Relaxed structures: Pt2SSe2Te

In Pt2SSe2Te, one Te atom in 4 (site 2 of 2) was replaced by P, As or Sb. All runs used one cell of 24 atoms, in which the atoms and the lattice relaxed.

Pt2SSe2Te (Pm), relaxed in HSE06+D3(BJ):
{"group": "Pm", "cell": {"a": 4.819, "b": 3.748, "c": 12.969, "beta": 90.17}, "sites": [["Pt", "1a", 0.0013, 0, 0.4998], ["Pt", "1a", 0.998, 0, 0.0083], ["Pt", "1b", 0.0058, 0.5, 0.7497], ["Pt", "1b", 0.0133, 0.5, 0.2417], ["S", "1a", 0.2662, 0, 0.166], ["S", "1b", 0.7637, 0.5, 0.0853], ["Se", "1a", 0.2752, 0, 0.6662], ["Se", "1b", 0.248, 0.5, 0.9223], ["Se", "1b", 0.2537, 0.5, 0.4138], ["Se", "1b", 0.7461, 0.5, 0.5839], ["Te", "1a", 0.7116, 0, 0.8364], ["Te", "1a", 0.717, 0, 0.3266]]}

P substituting for Te (site 2 of 2) in Pt2SSe2Te (Pm), 1 in 4, relaxed in r2SCAN+D3(BJ):
24
Lattice="-5.066 3.7481 -0.0123 5.066 3.7481 0.0123 -0.0309 -3.7481 -12.9844" pbc="T T T"
Pt 5.026 0 -12.966
Pt -0.036 0 -12.893
S 1.12 -1.893 -11.929
S 1.12 1.893 -11.929
S -1.312 0 -10.831
S 3.754 0 -10.807
Pt -0.051 -1.881 -9.855
Pt -0.051 1.881 -9.855
Te 1.409 0 -8.751
Te 1.401 3.748 -8.72
Se -1.225 1.875 -7.61
Se 3.841 1.873 -7.598
Pt 0.01 0 -6.49
Pt 0.006 3.748 -6.455
Se -3.807 1.892 -5.37
Se 1.259 1.856 -5.358
Se -1.348 0 -4.318
Se -1.358 3.748 -4.3
Pt -0.009 1.814 -3.202
Pt -0.009 5.683 -3.202
P -3.958 3.748 -2.141
Te 1.411 3.748 -2.12
Se -1.267 1.888 -1.043
Se -1.267 5.609 -1.043

P substituting for Te (site 2 of 2) in Pt2SSe2Te (Pm), 1 in 4, relaxed in rVV10:
24
Lattice="-5.1534 3.8289 -0.0132 5.1534 3.8289 0.0132 -0.0333 -3.8289 -13.2582" pbc="T T T"
Pt -0.042 0 -13.161
Pt 5.11 0 -13.24
S 1.143 -1.935 -12.183
S 1.143 1.935 -12.183
S -1.337 0 -11.06
S 3.817 0 -11.032
Pt -0.051 -1.922 -10.068
Pt -0.051 1.922 -10.068
Te 1.44 0 -8.943
Te 1.432 3.829 -8.908
Se -1.25 1.914 -7.772
Se 3.903 1.915 -7.759
Pt 0.016 0 -6.629
Pt 0.012 3.829 -6.591
Se -3.858 1.936 -5.479
Se 1.295 1.893 -5.466
Se -1.379 0 -4.415
Se -1.388 3.829 -4.398
Pt -0.012 1.848 -3.264
Pt -0.012 5.81 -3.264
P -4.035 3.829 -2.183
Te 1.431 3.829 -2.16
Se -1.304 1.929 -1.058
Se -1.304 5.729 -1.058

P substituting for Te (site 2 of 2) in Pt2SSe2Te (Pm), 1 in 4, relaxed in HSE06+D3(BJ):
24
Lattice="-4.7619 3.7198 -0.0126 4.7619 3.7198 0.0126 -0.0301 -3.7198 -12.8879" pbc="T T T"
Pt -4.784 0 -12.89
Pt -0.031 0 -12.789
S 1.114 -1.877 -11.835
S 1.114 1.877 -11.835
S -1.301 0 -10.755
S 3.468 0 -10.751
Pt -0.068 -1.868 -9.789
Pt -0.068 1.868 -9.789
Te 1.361 0 -8.69
Te 1.351 3.72 -8.652
Se -1.209 1.863 -7.55
Se 3.553 1.857 -7.537
Pt 0.005 0 -6.441
Pt -0.006 3.72 -6.398
Se 1.239 1.844 -5.323
Se -3.523 1.876 -5.335
Se -1.311 0 -4.292
Se -1.33 3.72 -4.241
Pt -0.005 1.802 -3.181
Pt -0.005 5.637 -3.181
P -3.629 3.72 -2.132
Te 1.374 3.72 -2.101
Se -1.23 1.875 -1.034
Se -1.23 5.564 -1.034

As substituting for Te (site 2 of 2) in Pt2SSe2Te (Pm), 1 in 4, relaxed in r2SCAN+D3(BJ):
24
Lattice="-5.0628 3.7564 -0.0187 5.0628 3.7564 0.0187 -0.0478 -3.7564 -13.0255" pbc="T T T"
Pt -0.049 3.756 -12.979
Pt -0.043 0 -12.932
S 1.102 -1.895 -11.948
S 1.102 1.895 -11.948
S -1.327 0 -10.865
S 3.722 0 -10.817
Pt -0.075 -1.882 -9.88
Pt -0.075 1.882 -9.88
Te 1.382 0 -8.775
Te 1.371 3.756 -8.751
Se -1.252 1.873 -7.636
Se 3.811 1.883 -7.617
Pt -0.015 0 -6.51
Pt -0.028 3.756 -6.49
Se -3.832 1.885 -5.411
Se 1.23 1.871 -5.393
Se -1.343 0 -4.318
Se -1.397 3.756 -4.327
Pt -0.016 1.847 -3.234
Pt -0.016 5.666 -3.234
As -3.815 3.756 -2.162
Te 1.408 3.756 -2.135
Se -1.233 1.883 -1.046
Se -1.233 5.63 -1.046

As substituting for Te (site 2 of 2) in Pt2SSe2Te (Pm), 1 in 4, relaxed in rVV10:
24
Lattice="-5.1498 3.8386 -0.0187 5.1498 3.8386 0.0187 -0.0474 -3.8386 -13.3025" pbc="T T T"
Pt -0.049 3.839 -13.253
Pt -0.045 0 -13.203
S 1.126 -1.938 -12.202
S 1.126 1.938 -12.202
S -1.353 0 -11.097
S 3.781 0 -11.042
Pt -0.077 -1.924 -10.094
Pt -0.077 1.924 -10.094
Te 1.412 0 -8.971
Te 1.401 3.839 -8.942
Se -1.278 1.913 -7.799
Se 3.872 1.925 -7.781
Pt -0.009 0 -6.651
Pt -0.023 3.839 -6.629
Se -3.884 1.928 -5.523
Se 1.266 1.91 -5.504
Se -1.369 0 -4.413
Se -1.43 3.839 -4.428
Pt -0.018 1.885 -3.299
Pt -0.018 5.792 -3.299
As -3.872 3.839 -2.203
Te 1.432 3.839 -2.176
Se -1.265 1.924 -1.063
Se -1.265 5.753 -1.063

As substituting for Te (site 2 of 2) in Pt2SSe2Te (Pm), 1 in 4, relaxed in HSE06+D3(BJ):
24
Lattice="-4.7695 3.7283 -0.0142 4.7695 3.7283 0.0142 -0.0338 -3.7283 -12.9233" pbc="T T T"
Pt -0.024 3.728 -12.872
Pt -0.025 0 -12.822
S 1.107 -1.88 -11.85
S 1.107 1.88 -11.85
S -1.306 0 -10.785
S 3.455 0 -10.755
Pt -0.081 -1.869 -9.81
Pt -0.081 1.869 -9.81
Te 1.348 0 -8.71
Te 1.337 3.728 -8.682
Se -1.225 1.862 -7.572
Se 3.544 1.867 -7.558
Pt -0.01 0 -6.458
Pt -0.026 3.728 -6.433
Se -3.55 1.87 -5.367
Se 1.22 1.858 -5.353
Se -1.306 0 -4.293
Se -1.36 3.728 -4.277
Pt -0.013 1.835 -3.211
Pt -0.013 5.622 -3.211
As -3.515 3.728 -2.144
Te 1.377 3.728 -2.113
Se -1.2 1.872 -1.035
Se -1.2 5.585 -1.035

Sb substituting for Te (site 2 of 2) in Pt2SSe2Te (Pm), 1 in 4, relaxed in r2SCAN+D3(BJ):
24
Lattice="-5.0829 3.7717 -0.025 5.0829 3.7717 0.025 -0.0643 -3.7717 -13.0866" pbc="T T T"
Pt -0.045 0 -12.987
Pt -0.042 3.772 -12.986
S 1.086 -1.892 -11.974
S 1.086 1.892 -11.974
S -1.347 0 -10.913
S 3.703 0 -10.829
Pt -0.104 -1.885 -9.917
Pt -0.104 1.885 -9.917
Te 1.353 0 -8.811
Te 1.341 3.772 -8.804
Se -1.286 1.874 -7.676
Se 3.797 1.898 -7.651
Pt -0.047 0 -6.543
Pt -0.071 3.772 -6.55
Se -3.892 1.875 -5.472
Se 1.191 1.897 -5.447
Se -1.462 3.772 -4.378
Se -1.336 0 -4.321
Pt -0.023 1.889 -3.273
Pt -0.023 5.654 -3.273
Sb -3.644 3.772 -2.19
Te 1.413 3.772 -2.154
Se -1.19 1.88 -1.043
Se -1.19 5.663 -1.043

Sb substituting for Te (site 2 of 2) in Pt2SSe2Te (Pm), 1 in 4, relaxed in rVV10:
24
Lattice="-5.1754 3.8543 -0.019 5.1754 3.8543 0.019 -0.0487 -3.8543 -13.363" pbc="T T T"
Pt -0.033 0 -13.256
Pt -0.031 3.854 -13.257
S 1.123 -1.935 -12.225
S 1.123 1.935 -12.225
S -1.36 0 -11.145
S 3.779 0 -11.058
Pt -0.093 -1.926 -10.13
Pt -0.093 1.926 -10.13
Te 1.395 0 -9.004
Te 1.385 3.854 -8.995
Se -1.302 1.915 -7.84
Se 3.873 1.94 -7.821
Pt -0.033 0 -6.684
Pt -0.052 3.854 -6.69
Se -3.939 1.92 -5.576
Se 1.237 1.934 -5.557
Se -1.483 3.854 -4.492
Se -1.361 0 -4.419
Pt -0.023 1.927 -3.341
Pt -0.023 5.781 -3.341
Sb -3.712 3.854 -2.217
Te 1.437 3.854 -2.195
Se -1.223 1.92 -1.06
Se -1.223 5.788 -1.06

Sb substituting for Te (site 2 of 2) in Pt2SSe2Te (Pm), 1 in 4, relaxed in HSE06+D3(BJ):
24
Lattice="-4.7998 3.7438 -0.0126 4.7998 3.7438 0.0126 -0.0292 -3.7438 -12.9759" pbc="T T T"
Pt -0.006 0 -12.869
Pt -0.009 3.744 -12.865
S 1.111 -1.878 -11.87
S 1.111 1.878 -11.87
S -1.307 0 -10.827
S 3.462 0 -10.763
Pt -0.089 -1.871 -9.84
Pt -0.089 1.871 -9.84
Te 1.341 0 -8.737
Te 1.332 3.744 -8.733
Se -1.242 1.863 -7.608
Se 3.558 1.881 -7.595
Pt -0.028 0 -6.485
Pt -0.045 3.744 -6.492
Se -3.602 1.863 -5.411
Se 1.197 1.88 -5.398
Se -1.301 0 -4.298
Se -1.404 3.744 -4.347
Pt -0.022 1.878 -3.25
Pt -0.022 5.609 -3.25
Sb -3.388 3.744 -2.15
Te 1.388 3.744 -2.13
Se -1.163 1.871 -1.03
Se -1.163 5.617 -1.03
